Relaxed structures: La2TeI2

In a sheet of La2TeI2, every La atom was replaced by Al, Ce or Bi. Each began in the structure of La2TeI2, and the atoms and the in-plane lattice relaxed within its symmetry.

A sheet of La2TeI2, relaxed in LDA (VASP):
5
Lattice="4.4109 0 0 -2.2055 3.82 0 0 0 20.6413" pbc="T T F"
I 0 2.547 6.547
La 0 0 8.545
Te 2.205 1.273 10.321
La 0 2.547 12.097
I 0 0 14.094

A sheet of Al2TeI2, relaxed in LDA (VASP):
5
Lattice="4.0653 0 0 -2.0326 3.5206 0 0 0 19.8499" pbc="T T F"
I 0 2.347 6.582
Al 0 0 8.318
Te 2.033 1.174 9.925
Al 0 2.347 11.532
I 0 0 13.268

A sheet of Ce2TeI2, spin-polarized, relaxed in LDA (VASP):
5
Lattice="4.2905 0 0 -2.1452 3.7157 0 0 0 20.5936" pbc="T T F"
I 0 2.477 6.548
Ce 0 0 8.531
Te 2.145 1.239 10.297
Ce 0 2.477 12.063
I 0 0 14.046

A sheet of Bi2TeI2, unstable to distortion according to a learned potential, relaxed in LDA (VASP):
5
Lattice="4.8206 0 0 -2.4103 4.1747 0 0 0 19.3504" pbc="T T F"
I 0 2.783 6.617
Bi 0 0 8.208
Te 2.41 1.392 9.675
Bi 0 2.783 11.143
I 0 0 12.734

A sheet of Ce2TeI2, held on the lattice of La2TeI2, spin-polarized, relaxed in LDA (VASP):
5
Lattice="4.4108 0 0 -2.2054 3.8198 0 0 0 20.6413" pbc="T T F"
I 0 2.547 6.705
Ce 0 0 8.627
Te 2.205 1.273 10.321
Ce 0 2.547 12.015
I 0 0 13.936
